Relaxed structures: Ba2HfNbO6

One point defect at a time was put into Ba2HfNbO6: O vacancy (next to 1 Hf and 1 Nb); Ba vacancy; O interstitial. The perfect cell has 30 atoms. Its lattice was held, and the atoms relaxed.

A neutral O vacancy (next to 1 Hf and 1 Nb) in Ba2HfNbO6 (P4/mmm), 30-atom cell, relaxed in PBEsol (VASP):
{"group": "Cmm2", "cell": {"a": 5.822, "b": 17.465, "c": 8.246}, "sites": [["Ba", "2b", 0, 0.5, 0.2892], ["Ba", "2b", 0, 0.5, 0.7822], ["Ba", "4e", 0, 0.1673, 0.783], ["Ba", "4e", 0, 0.1677, 0.2883], ["Hf", "2a", 0, 0, 0.0308], ["Hf", "4e", 0, 0.3334, 0.0364], ["Nb", "2a", 0, 0, 0.5328], ["Nb", "4e", 0, 0.3338, 0.5359], ["O", "2a", 0, 0, 0.7858], ["O", "4c", 0.25, 0.25, 0.0336], ["O", "4c", 0.25, 0.25, 0.5386], ["O", "4e", 0, 0.332, 0.2889], ["O", "4e", 0, 0.335, 0.784], ["O", "8f", 0.2485, 0.0829, 0.0401], ["O", "8f", 0.2495, 0.083, 0.533]]}

A neutral Ba vacancy in Ba2HfNbO6 (P4/mmm), 30-atom cell, relaxed in PBEsol (VASP):
{"group": "Cmm2", "cell": {"a": 5.822, "b": 17.465, "c": 8.246}, "sites": [["Ba", "2b", 0, 0.5, 0.7871], ["Ba", "4e", 0, 0.1652, 0.2885], ["Ba", "4e", 0, 0.1677, 0.7878], ["Hf", "2a", 0, 0, 0.0448], ["Hf", "4e", 0, 0.3361, 0.0416], ["Nb", "2a", 0, 0, 0.534], ["Nb", "4e", 0, 0.3362, 0.5349], ["O", "2a", 0, 0, 0.2965], ["O", "2a", 0, 0, 0.7746], ["O", "4c", 0.25, 0.25, 0.0379], ["O", "4c", 0.25, 0.25, 0.5345], ["O", "4e", 0, 0.3297, 0.2948], ["O", "4e", 0, 0.3314, 0.7774], ["O", "8f", 0.2428, 0.0854, 0.0234], ["O", "8f", 0.2478, 0.0851, 0.5417]]}

A neutral O interstitial in Ba2HfNbO6 (P4/mmm), 30-atom cell, relaxed in PBEsol (VASP):
{"group": "P2/m", "cell": {"a": 5.822, "b": 8.246, "c": 9.205, "beta": 108.43}, "sites": [["Ba", "2k", 0, 0.258, 0.5], ["Ba", "4o", 0.3138, 0.2429, 0.1795], ["Hf", "1h", 0.5, 0.5, 0.5], ["Hf", "2n", 0.2172, 0.5, 0.8574], ["Nb", "1g", 0.5, 0, 0.5], ["Nb", "2m", 0.1758, 0, 0.8343], ["O", "1a", 0, 0, 0], ["O", "1b", 0, 0.5, 0], ["O", "1d", 0.5, 0, 0], ["O", "2j", 0.5, 0.3636, 0], ["O", "2l", 0.5, 0.2431, 0.5], ["O", "2m", 0.169, 0, 0.3437], ["O", "2m", 0.3434, 0, 0.6673], ["O", "2n", 0.1578, 0.5, 0.3392], ["O", "2n", 0.3509, 0.5, 0.6761], ["O", "4o", 0.1431, 0.2339, 0.8156]]}
